Crystal record: NbRuCuAl (Pmmm)

The starting structure is that of RuAl (Pm-3m), with 1/2 of the Al replaced by Nb and 1/2 of the Ru replaced by Cu in one ordered arrangement.

Method
The geometry is from r2SCAN (VASP, 500 eV cutoff) under symmetry constraints. Values from PBE (GPAW) and the machine-learned potential PET-MAD-S 1.6 follow a separate relaxation.

Computing times, on virtual CPUs of a shared server
Method | k-points | One run
r2SCAN (VASP) | 11×8×8 | not given
r2SCAN (GPAW) | 11×8×8 | 1.8 min on 4 CPUs
PBE (GPAW) | 11×8×8 | 98 s on 2 CPUs
PET-MAD-S 1.6 | n/a | under 1 s on 1 CPU
One run is the wall time to compute the 4-atom cell from scratch, at fixed geometry with those k-points, plus any analysis of its bands, orbitals and charges, which differs between methods.

The density of states is a broadened average over interpolated bands, and can be 20% or more from the value at the Fermi level itself. The Fermi velocity is from interpolated bands, which at times puts it 10 to 20% too low.

Properties
Property | r2SCAN | PBE | PET-MAD-S 1.6
Formation energy (eV/atom) | −0.286 | −0.238 | −0.274
Volume per atom (Å³) | 14.48 | 14.75 | 14.45
Bulk modulus (GPa) | n/a | n/a | 183
Density of states at E_F (states/eV per atom) | 0.44 | 0.53 | n/a
Mean Fermi velocity (10⁵ m/s) | 5.5 | 4.9 | n/a

It has no band gap in r2SCAN, and the states at the Fermi level are mainly Nb d and Ru d.

Stability
At 0 K, PET-MAD-S 1.6 finds it unstable, with imaginary vibration at the zone centre (down to 34i cm⁻¹).

Structure
data_NbRuCuAl
_symmetry_space_group_name_H-M 'Pmmm'
_symmetry_Int_Tables_number 47
_cell_length_a 3.104
_cell_length_b 4.242
_cell_length_c 4.399
_cell_angle_alpha 90
_cell_angle_beta 90
_cell_angle_gamma 90
loop_
_atom_site_label
_atom_site_fract_x
_atom_site_fract_y
_atom_site_fract_z
Al1 0 0 0
Cu1 0.5 0.5 0
Nb1 0 0.5 0.5
Ru1 0.5 0 0.5